Relaxed structures: VOF2

Sheets with different numbers of (010) layers were taken from layered VOF2, stacked as in the bulk. Indices refer to the conventional cell of the ordered crystal (Imm2). Each sheet stands free in vacuum, and its atoms and in-plane lattice relaxed.

VOF2 (Imm2), spin-polarized, relaxed in HSE06+D3 (VASP):
{"group": "Imm2", "cell": {"a": 3.019, "b": 8.758, "c": 3.731}, "sites": [["F", "4d", 0, 0.3609, 0.4451], ["O", "2a", 0, 0, 0.4412], ["V", "2a", 0, 0, 0.0113]]}

VOF2 (Imm2), spin-polarized, relaxed in rev-vdW-DF2 (VASP):
{"group": "Imm2", "cell": {"a": 3.028, "b": 8.525, "c": 3.737}, "sites": [["F", "4d", 0, 0.3558, 0.5567], ["O", "2a", 0, 0, 0.5531], ["V", "2a", 0, 0, 0.9908]]}

VOF2 (Imm2), spin-polarized, relaxed in r2SCAN+D3(BJ) (VASP):
{"group": "Imm2", "cell": {"a": 3.018, "b": 8.381, "c": 3.701}, "sites": [["F", "4d", 0, 0.354, 0.5558], ["O", "2a", 0, 0, 0.5522], ["V", "2a", 0, 0, 0.9934]]}

VOF2 (Imm2), spin-polarized, relaxed in BEEF-vdW (VASP):
{"group": "Imm2", "cell": {"a": 3.062, "b": 8.931, "c": 3.855}, "sites": [["F", "4d", 0, 0.3615, 0.4442], ["O", "2a", 0, 0, 0.4369], ["V", "2a", 0, 0, 0.0174]]}

A sheet of VOF2 (Imm2), 1 layer, spin-polarized, relaxed in HSE06+D3 (VASP):
4
Lattice="3.7297 0 0 0 3.0098 0 0 0 15.4585" pbc="T T F"
F 0.204 1.505 6.507
O 2.084 0 7.729
V 3.689 0 7.729
F 0.204 1.505 8.952

A sheet of VOF2 (Imm2), 1 layer, spin-polarized, relaxed in rev-vdW-DF2 (VASP):
4
Lattice="3.7366 0 0 0 3.0157 0 0 0 15.4585" pbc="T T F"
F 0.211 1.508 6.496
O 2.066 0 7.729
V 3.704 0 7.729
F 0.211 1.508 8.963

A sheet of VOF2 (Imm2), 1 layer, spin-polarized, relaxed in r2SCAN+D3(BJ) (VASP):
4
Lattice="3.7055 0 0 0 3.0058 0 0 0 15.4585" pbc="T T F"
F 0.206 1.503 6.501
O 2.046 0 7.729
V 3.682 0 7.729
F 0.206 1.503 8.958

A sheet of VOF2 (Imm2), 1 layer, spin-polarized, relaxed in BEEF-vdW (VASP):
4
Lattice="3.8494 0 0 0 3.0539 0 0 0 15.4585" pbc="T T F"
F 0.215 1.527 6.49
O 2.165 0 7.729
V 3.784 0 7.729
F 0.215 1.527 8.969

A sheet of VOF2 (Imm2), 2 layers, spin-polarized, relaxed in HSE06+D3 (VASP):
8
Lattice="3.7288 0 0 0 3.0139 0 0 0 19.7206" pbc="T T F"
F 0.204 1.507 6.425
O 2.083 0 7.642
V 3.688 0 7.646
F 0.204 1.507 8.867
F 2.069 0 10.853
O 0.219 1.507 12.079
V 1.824 1.507 12.074
F 2.068 0 13.295

A sheet of VOF2 (Imm2), 2 layers, spin-polarized, relaxed in rev-vdW-DF2 (VASP):
8
Lattice="3.7358 0 0 0 3.0204 0 0 0 19.7206" pbc="T T F"
F 0.211 1.51 6.461
O 2.066 0 7.688
V 3.702 0 7.693
F 0.212 1.51 8.926
F 2.08 0 10.795
O 0.198 1.51 12.033
V 1.834 1.51 12.028
F 2.079 0 13.26

A sheet of VOF2 (Imm2), 2 layers, spin-polarized, relaxed in r2SCAN+D3(BJ) (VASP):
8
Lattice="3.7028 0 0 0 3.0115 0 0 0 19.7206" pbc="T T F"
F 0.206 1.506 6.508
O 2.044 0 7.724
V 3.679 0 7.734
F 0.207 1.506 8.962
F 2.058 0 10.759
O 0.193 1.506 11.996
V 1.828 1.506 11.987
F 2.057 0 13.213

A sheet of VOF2 (Imm2), 2 layers, spin-polarized, relaxed in BEEF-vdW (VASP):
8
Lattice="3.8517 0 0 0 3.0569 0 0 0 19.7206" pbc="T T F"
F 0.215 1.528 6.355
O 2.168 0 7.589
V 3.786 0 7.593
F 0.214 1.528 8.833
F 2.14 0 10.887
O 0.242 1.528 12.131
V 1.86 1.528 12.128
F 2.141 0 13.365

A sheet of VOF2 (Imm2), 3 layers, spin-polarized, relaxed in HSE06+D3 (VASP):
12
Lattice="3.729 0 0 0 3.0147 0 0 0 23.9828" pbc="T T F"
F 0.205 1.507 6.344
O 2.084 0 7.56
V 3.689 0 7.565
F 0.205 1.507 8.785
F 2.067 0 10.772
O 0.216 1.507 11.991
V 1.821 1.507 11.991
F 2.067 0 13.211
F 0.205 1.507 15.197
O 2.084 0 16.423
V 3.689 0 16.418
F 0.205 1.507 17.638

A sheet of VOF2 (Imm2), 3 layers, spin-polarized, relaxed in rev-vdW-DF2 (VASP):
12
Lattice="3.7358 0 0 0 3.0219 0 0 0 23.9828" pbc="T T F"
F 0.215 1.511 6.43
O 2.069 0 7.657
V 3.706 0 7.662
F 0.215 1.511 8.895
F 2.073 0 10.759
O 0.191 1.511 11.991
V 1.826 1.511 11.991
F 2.073 0 13.223
F 0.215 1.511 15.088
O 2.069 0 16.326
V 3.706 0 16.321
F 0.215 1.511 17.552

A sheet of VOF2 (Imm2), 3 layers, spin-polarized, relaxed in r2SCAN+D3(BJ) (VASP):
12
Lattice="3.7019 0 0 0 3.0128 0 0 0 23.9828" pbc="T T F"
F 0.206 1.506 6.499
O 2.044 0 7.716
V 3.678 0 7.724
F 0.206 1.506 8.952
F 2.058 0 10.765
O 0.193 1.506 11.991
V 1.827 1.506 11.991
F 2.058 0 13.218
F 0.206 1.506 15.031
O 2.044 0 16.267
V 3.678 0 16.259
F 0.206 1.506 17.484

A sheet of VOF2 (Imm2), 3 layers, spin-polarized, relaxed in BEEF-vdW (VASP):
12
Lattice="3.8527 0 0 0 3.0577 0 0 0 23.9828" pbc="T T F"
F 0.215 1.529 6.213
O 2.168 0 7.447
V 3.786 0 7.45
F 0.214 1.529 8.691
F 2.142 0 10.752
O 0.242 1.529 11.991
V 1.86 1.529 11.991
F 2.142 0 13.231
F 0.214 1.529 15.292
O 2.168 0 16.536
V 3.786 0 16.532
F 0.215 1.529 17.77
